Hf3Zr2WSi6C12 (P31m)

This crystal was derived from HfTaSi2C4 (P3m1; itself made from SiC by substitution) by replacing Ta by Zr, then replacing 33.3% of the Zr by W in an ordered pattern.

How was it computed?
Structure relaxed by r2SCAN in the program VASP. Relaxed separately: PBEsol (VASP) and the machine-learned potential PET-OMat-S.

Computing times, on virtual CPUs of a shared Intel Xeon server
Method | k-points | One run
r2SCAN (VASP) | 7×7×3 | 2.7 min on 8 CPUs
PBEsol (VASP) | 7×7×3 | 3.3 min on 6 CPUs
SCAN (VASP) | 7×7×3 | 7 min on 4 CPUs
SCAN+rVV10 (VASP) | 7×7×3 | 3.3 min on 8 CPUs
HSE06 (VASP) | 4×4×2 | 28 min on 16 CPUs
PET-OMat-S | n/a | under 1 s on 1 CPU
One run is the wall time to compute the 24-atom cell from scratch, at fixed geometry with those k-points, plus any analysis of its bands, orbitals and charges, which differs between methods.

The formation energy's elemental references include diamond-cubic C. Optical values are for the mean permittivity over polarisations, from direct transitions, broadened by 0.1 eV or more, and lack excitons, local fields and phonons. They have a k-mesh of their own (10×10×4), which can leave them a few per cent off. Free electrons have Gaussian fillings of 0.2 eV here, and an assumed damping of 0.1 eV. In tests on known metals, the reflectance of orange or red light was typically 5 points off, but up to 30 in coloured ones such as copper and gold.

Where are the atoms?
data_Hf3Zr2WSi6C12
_symmetry_space_group_name_H-M 'P31m'
_symmetry_Int_Tables_number 157
_cell_length_a 5.703
_cell_length_b 5.703
_cell_length_c 11.001
_cell_angle_alpha 90
_cell_angle_beta 90
_cell_angle_gamma 120
loop_
_atom_site_label
_atom_site_fract_x
_atom_site_fract_y
_atom_site_fract_z
C1 0 0.3101 0.2223
C2 0 0.6658 0.7768
C3 0 0 0.4794
C4 0.3333 0.6667 0.5013
C5 0 0 0.9971
C6 0.3333 0.6667 0.0032
Si1 0 0.3289 0.0527
Si2 0 0 0.8242
Si3 0.3333 0.6667 0.8259
Hf1 0 0.6702 0.5733
W1 0 0 0.3023
Zr1 0.3333 0.6667 0.3022

What does the calculation predict?
Formation energy (eV/atom): r2SCAN gives −0.144, PBEsol gives −0.020, PET-OMat-S gives −0.054
Volume per atom (Å³): r2SCAN gives 12.91, PBEsol gives 12.77, PET-OMat-S gives 13.06
Reflectance at 589 nm (%): r2SCAN gives 28.7, PBEsol gives 34.7
Refractive index at 589 nm: r2SCAN gives 3.04, PBEsol gives 3.42

It has no band gap in r2SCAN.

What is known of its stability?
At 0 K, PET-OMat-S finds no imaginary vibration at the zone centre. Its r2SCAN energy of mixing from HfZrSi2C4 and HfWSi2C4 in the P3m1 structure is −4 meV/atom.